Cu4Cd3PbBi4 (P-43m)

This crystal was derived from CuSnBi (F-43m) by replacing 75% of the Sn by Cd in an ordered pattern, then replacing Sn by Pb.

How was it computed?
Structure relaxed by r2SCAN in the program VASP. Also run on that structure: the hybrid HSE06 (VASP). Relaxed separately: PBEsol (VASP) and the machine-learned potential PET-OMAD-S.

Computing times, on virtual CPUs of a shared Intel Xeon server
Method | k-points | One run
r2SCAN (VASP) | 5×5×5 | not given
r2SCAN (GPAW) | 5×5×5 | 9 min on 8 CPUs
PBEsol (VASP) | 5×5×5 | not given
rSCAN (VASP) | 5×5×5 | not given
HSE06 (VASP) | 6×6×6 | not given
PET-OMAD-S | n/a | under 1 s on 1 CPU
One run is the wall time to compute the 12-atom cell from scratch, at fixed geometry with those k-points, plus any analysis of its bands, orbitals and charges, which differs between methods. HSE06 (VASP) takes its exact exchange from every second k-point along each axis.

HSE06 tends to make a metal's bands too wide and its moments too large, so a GGA is often nearer to measurement. The density of states is a broadened average over interpolated bands, and can be 20% or more from the value at the Fermi level itself.

Where are the atoms?
Cubic, P-43m (No. 215), with a = 6.550 Å
Cu 4e (0.255, 0.255, 0.745)
Cd 3c (0, 1/2, 1/2)
Pb 1a (0, 0, 0)
Bi 3d (0, 0, 1/2), 1b (1/2, 1/2, 1/2)

What is known of its stability?
At 0 K, PET-OMAD-S finds no imaginary vibration at the zone centre. In r2SCAN it is unstable against its elements.

What does the calculation predict?
Property | r2SCAN | HSE06 | PBEsol | PET-OMAD-S
Formation energy (eV/atom) | 0.099 | n/a | 0.097 | 0.094
Volume per atom (Å³) | 23.42 | n/a | 22.82 | 22.79
Bulk modulus (GPa) | n/a | n/a | n/a | 64
Density of states within 0.4 eV of E_F (states/eV per atom) | 0.33 | 0.27 | 0.34 | n/a

It has no band gap in r2SCAN, and the states at the Fermi level are mainly Bi p and Cu d. It has none in HSE06 either.